Crystal record: NaCuH2Se2 (Pccm)

This crystal was modelled from NaAgH2S2 (Pma2; itself made from NaOH by substitution) by replacing Ag by Cu, then replacing S by Se.

How was it computed?
PBE: plane-wave DFT (GPAW), gave the structure
HSE06: hybrid DFT (VASP), at the PBE geometry
r2SCAN: meta-GGA DFT (VASP), relaxed for itself

Computing times, on virtual CPUs of a shared server
Method | k-points | One run
PBE (GPAW) | 4×5×4 | 4.9 min on 2 CPUs
r2SCAN (VASP) | 4×5×4 | not given
HSE06 (VASP) | 2×3×2 | not given
One run is the wall time to compute the 12-atom cell from scratch, at fixed geometry with those k-points, plus any analysis of its bands, orbitals and charges, which differs between methods.

A machine-learned potential finds that this structure, once disturbed, distorts and gains at least 51 meV per atom.

What does the calculation predict?
Property | PBE | HSE06 | r2SCAN
Band gap (eV) | 1.13 | 2.45 | 1.62
Formation energy (eV/atom) | −0.263 | n/a | n/a
Volume per atom (Å³) | 20.42 | n/a | 18.84
Harmonic-mean electron mass (m_e) | 0.241 | n/a | n/a

In PBE the gap is direct; the valence edge is mainly Cu d and Se p; the conduction edge is mainly Se s and Cu s. PBE+D3(BJ) in the program VASP has no result, as it relaxes the crystal to another structure. The machine-learned potential MACE-MPA-0 has no result, as it relaxes the parent to another structure.

Where are the atoms?
data_NaCuH2Se2
_symmetry_space_group_name_H-M 'Pccm'
_symmetry_Int_Tables_number 49
_cell_length_a 5.58
_cell_length_b 6.531
_cell_length_c 6.725
_cell_angle_alpha 90
_cell_angle_beta 90
_cell_angle_gamma 90
loop_
_atom_site_label
_atom_site_fract_x
_atom_site_fract_y
_atom_site_fract_z
H1 0.0457 0.1218 0
Na1 0 0.5 0.25
Se1 0.2867 0.222 0
Cu1 0.5 0 0.25

Cu has 4 Se at 2.52 Å.